Relaxed structures: Pb2ZrTiO6

In Pb2ZrTiO6, every Zr atom was replaced by Sn or Hf. Each began in the structure of Pb2ZrTiO6, and the atoms and the lattice relaxed within its symmetry.

Pb2HfTiO6 (Pmm2), relaxed in PBEsol (VASP):
{"group": "Pmm2", "cell": {"a": 4.015, "b": 7.935, "c": 4.179}, "sites": [["Hf", "1c", 0.5, 0, 0.4421], ["O", "1a", 0, 0, 0.5094], ["O", "1b", 0, 0.5, 0.5014], ["O", "1c", 0.5, 0, 0.969], ["O", "1d", 0.5, 0.5, 0.9987], ["O", "2h", 0.5, 0.26, 0.5071], ["Pb", "2g", 0, 0.2583, 0.8808], ["Ti", "1d", 0.5, 0.5, 0.4232]]}
